Cs3RbHg4 (P1)

This crystal was derived from CsHg (P-1) by replacing 25% of the Cs by Rb in an ordered pattern.

How was it computed?
The geometry is from r2SCAN (500 eV cutoff). Single-point runs followed with the hybrid HSE12s+SOC. Values from the hybrid HSE06 and PBEsol follow a separate relaxation.

Computing times, on virtual CPUs of a shared AMD EPYC server
Method | k-points | One run
r2SCAN | 5×5×5 | 2.6 min on 2 CPUs
PBEsol | 5×5×5 | 2.5 min on 1 CPU
HSE12s+SOC | 4×4×4 | 5.5 min on 16 CPUs
HSE06 | 4×4×4 | 3 min on 4 CPUs
One run is the wall time to compute the 8-atom cell from scratch, at fixed geometry with those k-points, plus any analysis of its bands, orbitals and charges, which differs between methods.

HSE06 tends to make a metal's bands too wide and its moments too large, so a GGA is often nearer to measurement. HSE12s+SOC tends to make a metal's bands too wide and its moments too large, so a GGA is often nearer to measurement. HSE12s is a refit of the screened hybrid HSE06, with more exact exchange of half the range. The density of states is a broadened average over interpolated bands, and can be 20% or more from the value at the Fermi level itself.

Where are the atoms?
data_Cs3RbHg4
_symmetry_space_group_name_H-M 'P1'
_symmetry_Int_Tables_number 1
_cell_length_a 7.172
_cell_length_b 7.543
_cell_length_c 7.627
_cell_angle_alpha 108.47
_cell_angle_beta 103.42
_cell_angle_gamma 90.98
loop_
_atom_site_label
_atom_site_fract_x
_atom_site_fract_y
_atom_site_fract_z
Rb1 0.1889 0.2925 0.1371
Cs1 0.8134 0.7124 0.8611
Cs2 0.2567 0.8412 0.5544
Cs3 0.742 0.1589 0.4443
Hg1 0.3103 0.3946 0.7143
Hg2 0.6894 0.6022 0.2864
Hg3 0.3622 0.7464 0.0564
Hg4 0.6374 0.2518 0.946

What is known of its stability?
At 0 K, the machine-learned potential PET-MAD-S 1.6 finds no imaginary vibration in a supercell of 64 atoms.

What does the calculation predict?
Method | Formation energy (eV/atom) | Volume per atom (Å³) | Density of states within 0.4 eV of E_F (states/eV per atom)
r2SCAN | −0.254 | 47.35 | 0.68
HSE06 | −0.215 | 51.19 | 0.59
PBEsol | −0.217 | 44.66 | 0.67
HSE12s+SOC | n/a | n/a | 0.62

It has no band gap in r2SCAN, and the states at the Fermi level are mainly Hg p and Cs s. It has none in HSE12s+SOC or HSE06 either.